Relaxed structures: HgS

In HgS, one Hg atom in 16 was replaced by Zr, Rh or Re. All runs used one cell of 32 atoms, in which the atoms and the lattice relaxed.

Zr substituting for Hg in HgS (F-43m), 1 in 16, relaxed in r2SCAN (VASP):
{"group": "I-43m", "cell": {"a": 11.964}, "sites": [["Hg", "6b", 0, 0, 0.5], ["Hg", "24g", 0.0032, 0.2547, 0.7453], ["S", "8c", 0.1178, 0.1178, 0.1178], ["S", "24g", 0.1247, 0.1247, 0.6256], ["Zr", "2a", 0, 0, 0]]}

Zr substituting for Hg in HgS (F-43m), 1 in 16, relaxed in PBEsol (VASP):
{"group": "I-43m", "cell": {"a": 11.848}, "sites": [["Hg", "6b", 0, 0, 0.5], ["Hg", "24g", 0.0029, 0.2536, 0.7464], ["S", "8c", 0.1185, 0.1185, 0.1185], ["S", "24g", 0.1249, 0.1249, 0.6252], ["Zr", "2a", 0, 0, 0]]}

Rh substituting for Hg in HgS (F-43m), 1 in 16, spin-polarized, relaxed in r2SCAN (VASP):
{"group": "I-43m", "cell": {"a": 11.814}, "sites": [["Hg", "6b", 0, 0, 0.5], ["Hg", "24g", 0.0029, 0.248, 0.248], ["Rh", "2a", 0, 0, 0], ["S", "8c", 0.1155, 0.1155, 0.1155], ["S", "24g", 0.1254, 0.3743, 0.3743]]}

Rh substituting for Hg in HgS (F-43m), 1 in 16, spin-polarized, relaxed in PBEsol (VASP) (doubtful):
{"group": "I-43m", "cell": {"a": 11.705}, "sites": [["Hg", "6b", 0, 0, 0.5], ["Hg", "24g", 0.0043, 0.2477, 0.2477], ["Rh", "2a", 0, 0, 0], ["S", "8c", 0.1124, 0.1124, 0.1124], ["S", "24g", 0.1256, 0.1256, 0.6263]]}

Re substituting for Hg in HgS (F-43m), 1 in 16, relaxed in r2SCAN (VASP):
{"group": "I-43m", "cell": {"a": 11.853}, "sites": [["Hg", "6b", 0, 0, 0.5], ["Hg", "24g", 0.0013, 0.2495, 0.2495], ["Re", "2a", 0, 0, 0], ["S", "8c", 0.1098, 0.1098, 0.1098], ["S", "24g", 0.1253, 0.3741, 0.3741]]}

Re substituting for Hg in HgS (F-43m), 1 in 16, relaxed in PBEsol (VASP):
{"group": "I-43m", "cell": {"a": 11.749}, "sites": [["Hg", "6b", 0, 0, 0.5], ["Hg", "24g", 0.0014, 0.2493, 0.2493], ["Re", "2a", 0, 0, 0], ["S", "8c", 0.1101, 0.1101, 0.1101], ["S", "24g", 0.1254, 0.3743, 0.3743]]}

Re substituting for Hg in HgS (F-43m), 1 in 16, relaxed in SG4 (VASP):
{"group": "I-43m", "cell": {"a": 11.744}, "sites": [["Hg", "6b", 0, 0, 0.5], ["Hg", "24g", 0.0013, 0.2493, 0.2493], ["Re", "2a", 0, 0, 0], ["S", "8c", 0.1101, 0.1101, 0.1101], ["S", "24g", 0.1253, 0.3743, 0.3743]]}
